RhCo3Ag (R3m)

RhCo3Ag was derived from IrCo3Pt (R3m; itself made from Co by substitution) by replacing Pt by Ag, then replacing Ir by Rh.

How was it computed?
VASP relaxed the cell in r2SCAN, with PBE PAW potentials (Co, Rh_pv, Ag), a 450 eV cutoff, Gaussian smearing of 0.1 eV. A copy was also relaxed with PBEsol (VASP) and the machine-learned potential MACE-MPA-0.

Computing times, on virtual CPUs of a shared Intel Xeon server
Method | k-points | One run
r2SCAN (VASP) | 15×15×15 | not given
PBEsol (VASP) | 15×15×15 | not given
MACE-MPA-0 | n/a | under 1 s on 1 CPU
PBEsol+DMFT (w2dynamics) | 14×14×14 | 13 min on 16 CPUs
One run is the wall time to compute the 5-atom cell from scratch, at fixed geometry with those k-points, plus any analysis of its bands, orbitals and charges, which differs between methods. DMFT's k-points and times are for primitive cells, which can have fewer atoms, and one run covers its bands and all the iterations of its loop.

r2SCAN tends to overstate a metal's moments. Bulk RhCo3Ag was computed with parallel spins. At its relaxed geometry under PBEsol, one antiparallel start ends about 160 meV per magnetic atom higher, and no other order was tried.

Where are the atoms?
The crystal is trigonal (R3m). Its primitive cell in extended XYZ format, in Å:
5
Lattice="-1.3201 2.2866 0 1.3201 2.2866 0 -1.3201 -0.7622 -10.7334" pbc="T T T"
Co 0 3.049 -2.363
Co 0 1.524 -4.242
Co -1.32 0.762 -8.449
Rh -1.32 2.287 -6.377
Ag -1.32 2.287 -0.035

What is known of its stability?
At 0 K, MACE-MPA-0 finds no imaginary vibration in a supercell of 80 atoms. In r2SCAN it is unstable against its elements.

What does the calculation predict?
Property | Method and value
Formation energy (eV/atom) | r2SCAN gives 0.196, PBEsol gives 0.226, MACE-MPA-0 gives 0.229
Spin moment per atom (μB) | r2SCAN gives 1.30, PBEsol gives 1.14
Volume per atom (Å³) | r2SCAN gives 12.96, PBEsol gives 12.50, MACE-MPA-0 gives 13.28
Bulk modulus (GPa) | MACE-MPA-0 gives 171

It has no band gap in r2SCAN, and the states at the Fermi level are mainly Co d and Rh d. Dynamical mean-field theory (PBEsol+DMFT in w2dynamics; U = 7.3 eV and J = 0.88 eV on Co d; U = 4.5 eV and J = 0.67 eV on Rh d) describes the paramagnet at 600 K. Such results depend on U and J. The paramagnet is a metal whose quasiparticles are damped, so its mass enhancement is rough. It has a mass enhancement of 3.3 and unscreened d moments of up to 1.3 μB.